Relaxed structures: SnPbSSe

Biaxial strain was applied to a sheet of SnPbSSe in its plane. Positive strain is tensile. Only the atoms relaxed in the strained cells.

A sheet of SnPbSSe, relaxed in LDA:
4
Lattice="4.2566 0 0 0 4.1364 0 0 0 15.952" pbc="T T F"
Pb 0.315 2.068 6.514
Se 2.365 0 6.647
S 0.171 2.068 9.149
Sn 2.653 0 9.318

A sheet of SnPbSSe, -1.5% biaxial strain in its plane, relaxed in LDA:
4
Lattice="4.1939 0 0 0 4.0748 0 0 0 15.952" pbc="T T F"
Pb 0.294 2.037 6.477
Se 2.335 0 6.677
S 0.201 2.037 9.124
Sn 2.594 0 9.35

A sheet of SnPbSSe, -0.75% biaxial strain in its plane, relaxed in LDA:
4
Lattice="4.2258 0 0 0 4.1058 0 0 0 15.952" pbc="T T F"
Pb 0.304 2.053 6.499
Se 2.351 0 6.658
S 0.186 2.053 9.14
Sn 2.623 0 9.331

A sheet of SnPbSSe, +0.75% biaxial strain in its plane, relaxed in LDA:
4
Lattice="4.2897 0 0 0 4.1678 0 0 0 15.952" pbc="T T F"
Pb 0.329 2.084 6.527
Se 2.379 0 6.639
S 0.155 2.084 9.155
Sn 2.685 0 9.308

A sheet of SnPbSSe, +1.5% biaxial strain in its plane, relaxed in LDA:
4
Lattice="4.3216 0 0 0 4.1989 0 0 0 15.952" pbc="T T F"
Pb 0.343 2.099 6.536
Se 2.391 0 6.634
S 0.138 2.099 9.158
Sn 2.717 0 9.299
